Crystal record: Na3Cr2SbO6 (C2/m)

The starting structure is that of Na3SbCo2O6 (P-1), with Co replaced by Cr.

Method
VASP relaxed the atoms and the lattice in PBE+U, with PBE PAW potentials (O, Na_pv, Cr_pv, Sb), a 520 eV cutoff, Gaussian smearing of 0.05 eV, U = 3.7 eV on Cr d and 5×5×4 k-points along the computed cell's own vectors. r2SCAN was run once at that geometry, with no U, from the same starting spins. Its potential for Cr has the 3p shell in the core. The spins are collinear and spin–orbit coupling is left out, so no moment has an orbital part. An atom's moment is the part within a sphere round it, so the atoms' moments needn't add up to the cell's. In a test, such moments on V to Ni lay typically 0.2 to 0.4 μB from measured ordered moments. In a test, a search of spin orders like the one below ended with antiparallel spins for three in four known antiferromagnets, and with parallel ones for seven in eight ferromagnets.

Computing times, on virtual CPUs of a shared Intel Xeon server
Method | k-points | Work | Runs | Total CPU time
PBE+U (VASP) | 5×5×4 | 1 cell of 12 atoms, relaxed | 7 | 95 min
r2SCAN (VASP) | 5×5×4 | 1 cell of 12 atoms, fixed geometry | 1 | 14 min
A total includes any relaxation, mostly from another method's geometry, and further runs for band edges, spin states, other properties or references, whose cells and meshes can differ.

The PBE+U formation energy is against the pure elements, each relaxed by the same method but with no U on Cr. It includes the fitted corrections of Wang et al. (2021) that the Materials Project uses: −0.687 eV for each O and −1.999 eV for each Cr. In a test on known compounds, such values lay typically 0.05 eV per atom from measured enthalpies, and over 0.18 in one case of ten. It doesn't show whether the crystal is stable against other compounds.

Results
Net spin moment of the 12-atom cell: PBE+U gives 0.00 μB, r2SCAN gives 0.00 μB
Formation energy: PBE+U gives −1.989 eV/atom
Volume: PBE+U gives 12.26 Å³ per atom

In PBE+U the state given has antiparallel spins that cancel, and a gap at the computed k-points. Its spins started with sizes of 4 μB on Cr. The crystal was first relaxed from a start with parallel spins, and two other patterns of signs were then tried at that geometry. The lower lay 45 meV per atom of Cr below the first state, so it was relaxed in its turn and is the one given. The first had parallel spins, with a net moment of 8.00 μB for this cell. An order that wasn't tried may lie lower. The relaxation kept the symmetry of the atoms and their starting spins. Any distortions of under 0.02 Å were then averaged out. The crystal started in the space group P-1 and ended in C2/m. That change may belong to this one state at 0 K, and need not be seen in a sample.

Structure
The crystal is monoclinic (C2/m). Its 12-atom cell in fractional coordinates:
a, b, c = 5.467, 5.467, 5.939 Å; α, β, γ = 102.31°, 102.31°, 115.3°
O 0.7554 0.7554 0.1798
O 0.2446 0.2446 0.8202
O 0.635 0.9542 0.7784
O 0.0458 0.365 0.2216
O 0.9542 0.635 0.7784
O 0.365 0.0458 0.2216
Na 0.5 0.5 0.5
Na 0.171 0.829 0.5
Na 0.829 0.171 0.5
Cr 0.3327 0.6673 0
Cr 0.6673 0.3327 0
Sb 0 0 0

Spin moments in μB, in the same order of atoms:
PBE+U: 0.00 0.00 0.03 0.03 −0.03 −0.03 0.00 0.00 0.00 3.72 −3.72 0.00
r2SCAN: 0.00 0.00 0.04 0.04 −0.04 −0.04 0.00 0.00 0.00 3.67 −3.67 0.00